Relaxed structures: Mg4CdSe5

One point defect at a time was put into Mg4CdSe5: Mg vacancy (site 3 of 4); Cd-on-Mg antisite (site 3 of 4); Se vacancy (site 1 of 5). The perfect cell has 30 atoms. Its lattice was held, and the atoms relaxed.

Mg4CdSe5 (Cm), relaxed in r2SCAN (VASP):
{"group": "Cm", "cell": {"a": 7.325, "b": 4.229, "c": 17.425, "beta": 98.05}, "sites": [["Cd", "2a", 0.4995, 0.5, 0.9981], ["Mg", "2a", 0.099, 0.5, 0.7969], ["Mg", "2a", 0.1997, 0, 0.5992], ["Mg", "2a", 0.3006, 0.5, 0.4016], ["Mg", "2a", 0.4013, 0, 0.2042], ["Se", "2a", 0.0492, 0.5, 0.6477], ["Se", "2a", 0.1501, 0, 0.4501], ["Se", "2a", 0.2507, 0.5, 0.2525], ["Se", "2a", 0.3519, 0, 0.0554], ["Se", "2a", 0.4481, 0.5, 0.8443]]}

Mg4CdSe5 (Cm), relaxed in PBE (VASP):
{"group": "Cm", "cell": {"a": 7.394, "b": 4.269, "c": 17.579, "beta": 98.06}, "sites": [["Cd", "2a", 0.4995, 0.5, 0.9982], ["Mg", "2a", 0.099, 0.5, 0.7969], ["Mg", "2a", 0.1997, 0, 0.5992], ["Mg", "2a", 0.3006, 0.5, 0.4016], ["Mg", "2a", 0.4013, 0, 0.2043], ["Se", "2a", 0.0491, 0.5, 0.6477], ["Se", "2a", 0.1501, 0, 0.4501], ["Se", "2a", 0.2507, 0.5, 0.2525], ["Se", "2a", 0.3518, 0, 0.0553], ["Se", "2a", 0.4481, 0.5, 0.8443]]}

A neutral Mg vacancy (site 3 of 4) in Mg4CdSe5 (Cm), 30-atom cell, spin-polarized, relaxed in r2SCAN (VASP):
29
Lattice="0 7.3248 0 6.3435 3.6624 0 -2.1145 -1.2208 -17.2528" pbc="T T T"
Se 2.109 1.217 -16.282
Se 0 4.894 -16.28
Se 4.238 4.877 -16.28
Mg 2.117 1.222 -13.698
Mg 0.003 4.887 -13.696
Mg 4.234 4.884 -13.696
Se 0.005 0.003 -12.905
Se 2.118 3.664 -12.926
Se 4.232 7.327 -12.926
Mg 2.115 3.661 -10.368
Mg 4.228 7.326 -10.368
Se 4.19 2.419 -9.491
Se -0.001 2.483 -9.494
Se 2.15 6.082 -9.494
Mg -0.002 2.423 -6.931
Mg 4.237 2.446 -6.93
Mg 2.098 6.111 -6.931
Se 2.116 1.222 -6.069
Se -0.003 4.875 -6.077
Se 4.22 4.885 -6.077
Mg 2.116 1.222 -3.498
Mg -0.001 4.88 -3.507
Mg 4.226 4.884 -3.507
Se -0.003 -0.002 -2.68
Se 2.114 3.665 -2.673
Se 4.231 7.323 -2.673
Cd -0.003 -0.002 -0.027
Cd 2.115 3.668 -0.021
Cd 4.234 7.323 -0.021

A neutral Mg vacancy (site 3 of 4) in Mg4CdSe5 (Cm), 30-atom cell, spin-polarized, relaxed in PBE (VASP):
29
Lattice="0 7.3943 0 6.4037 3.6972 0 -2.1346 -1.2324 -17.4051" pbc="T T T"
Se 2.13 1.23 -16.428
Se 0 4.938 -16.427
Se 4.277 4.925 -16.427
Mg 2.131 1.23 -13.81
Mg 0.003 4.941 -13.808
Mg 4.28 4.927 -13.808
Se 0.005 0.003 -13.023
Se 2.138 3.699 -13.037
Se 4.272 7.396 -13.037
Mg 2.135 3.697 -10.448
Mg 4.269 7.395 -10.448
Se 4.229 2.442 -9.573
Se 0 2.504 -9.577
Se 2.169 6.142 -9.577
Mg -0.002 2.452 -6.998
Mg 4.274 2.467 -6.996
Mg 2.123 6.167 -6.998
Se 2.133 1.232 -6.125
Se -0.002 4.925 -6.131
Se 4.264 4.93 -6.131
Mg 2.136 1.233 -3.535
Mg -0.001 4.927 -3.542
Mg 4.266 4.931 -3.542
Se -0.003 -0.002 -2.705
Se 2.134 3.7 -2.699
Se 4.271 7.393 -2.699
Cd -0.001 -0.001 -0.03
Cd 2.136 3.701 -0.024
Cd 4.273 7.394 -0.024

A neutral Cd-on-Mg antisite (site 3 of 4) in Mg4CdSe5 (Cm), 30-atom cell, relaxed in r2SCAN (VASP):
30
Lattice="0 7.3248 0 6.3435 3.6624 0 -2.1145 -1.2208 -17.2528" pbc="T T T"
Se 2.117 1.222 -16.308
Se 0.001 4.878 -16.308
Se 4.225 4.886 -16.308
Mg 2.126 1.228 -13.746
Mg 0.001 4.87 -13.746
Mg 4.218 4.891 -13.746
Se 0 0 -12.982
Se 2.115 3.662 -12.904
Se 4.229 7.325 -12.904
Cd 0 0 -10.326
Mg 2.114 3.662 -10.337
Mg 4.229 7.325 -10.337
Se 4.169 2.407 -9.456
Se 0 2.51 -9.456
Se 2.174 6.069 -9.456
Mg 0 2.448 -6.893
Mg 4.225 2.439 -6.893
Mg 2.12 6.101 -6.893
Se 2.11 1.218 -6.066
Se 0.001 4.89 -6.063
Se 4.235 4.881 -6.063
Mg 2.112 1.22 -3.498
Mg 0 4.885 -3.495
Mg 4.23 4.882 -3.495
Se 0 0 -2.682
Se 2.114 3.661 -2.688
Se 4.228 7.325 -2.688
Cd 0.003 0.002 -0.034
Cd 2.114 3.659 -0.039
Cd 4.225 7.326 -0.039

A neutral Cd-on-Mg antisite (site 3 of 4) in Mg4CdSe5 (Cm), 30-atom cell, relaxed in PBE (VASP):
30
Lattice="0 7.3943 0 6.4037 3.6972 0 -2.1346 -1.2324 -17.4051" pbc="T T T"
Se 2.137 1.234 -16.455
Se 0 4.925 -16.454
Se 4.266 4.932 -16.454
Mg 2.147 1.239 -13.867
Mg 0.001 4.916 -13.867
Mg 4.257 4.937 -13.867
Se 0 0 -13.096
Se 2.135 3.697 -13.018
Se 4.27 7.395 -13.018
Cd -0.001 0 -10.417
Mg 2.134 3.697 -10.427
Mg 4.269 7.394 -10.427
Se 4.209 2.43 -9.539
Se -0.001 2.533 -9.539
Se 2.193 6.127 -9.539
Mg 0.001 2.472 -6.952
Mg 4.265 2.462 -6.952
Mg 2.141 6.159 -6.952
Se 2.13 1.23 -6.12
Se 0.001 4.936 -6.118
Se 4.275 4.927 -6.118
Mg 2.133 1.231 -3.529
Mg 0 4.931 -3.527
Mg 4.27 4.929 -3.527
Se 0 0 -2.708
Se 2.134 3.696 -2.713
Se 4.268 7.395 -2.713
Cd 0.002 0.001 -0.035
Cd 2.134 3.695 -0.038
Cd 4.267 7.395 -0.038

A neutral Se vacancy (site 1 of 5) in Mg4CdSe5 (Cm), 30-atom cell, relaxed in r2SCAN (VASP):
29
Lattice="0 7.3248 0 6.3435 3.6624 0 -2.1145 -1.2208 -17.2528" pbc="T T T"
Cd 0 2.442 -17.095
Cd 2.115 6.104 -17.095
Se 2.289 1.321 -16.437
Se 4.23 4.68 -16.438
Se -0.175 4.985 -16.438
Mg 2.156 1.245 -13.849
Mg 4.23 4.83 -13.85
Mg -0.046 4.911 -13.85
Se 0.029 0.017 -12.93
Se 2.083 3.68 -12.943
Se 4.228 7.289 -12.943
Mg 2.108 3.666 -10.354
Mg 4.229 7.317 -10.354
Mg 0.006 0.004 -10.336
Se 0 2.449 -9.428
Se 4.223 2.438 -9.447
Se 2.121 6.1 -9.428
Mg 4.213 2.432 -6.852
Mg 0 2.462 -6.84
Mg 2.133 6.094 -6.84
Se 2.084 1.203 -5.933
Se -0.001 4.923 -5.931
Se 4.263 4.862 -5.931
Mg 2.083 1.203 -3.34
Mg -0.001 4.926 -3.338
Mg 4.265 4.861 -3.338
Se 2.113 3.664 -2.587
Se 4.229 7.323 -2.587
Cd -0.001 -0.001 -0.941

A neutral Se vacancy (site 1 of 5) in Mg4CdSe5 (Cm), 30-atom cell, relaxed in PBE (VASP):
29
Lattice="0 7.3943 0 6.4037 3.6972 0 -2.1346 -1.2324 -17.4051" pbc="T T T"
Cd 0 2.466 -17.224
Cd 2.135 6.161 -17.224
Se 2.312 1.335 -16.578
Se 4.27 4.722 -16.579
Se -0.179 5.034 -16.579
Mg 2.177 1.257 -13.966
Mg 4.271 4.876 -13.967
Mg -0.046 4.958 -13.967
Se 2.104 3.715 -13.054
Se 4.269 7.359 -13.054
Se 0.029 0.017 -13.042
Mg 0.006 0.004 -10.427
Mg 2.128 3.701 -10.444
Mg 4.269 7.387 -10.444
Se 0 2.472 -9.514
Se 4.263 2.461 -9.533
Se 2.141 6.158 -9.514
Mg 0 2.485 -6.904
Mg 4.253 2.456 -6.918
Mg 2.152 6.152 -6.904
Se 2.104 1.215 -5.994
Se 4.303 4.908 -5.992
Se -0.002 4.97 -5.992
Mg 2.123 1.226 -3.384
Mg 4.287 4.917 -3.38
Mg -0.002 4.952 -3.38
Se 2.133 3.698 -2.6
Se 4.269 7.392 -2.6
Cd -0.002 -0.001 -0.967
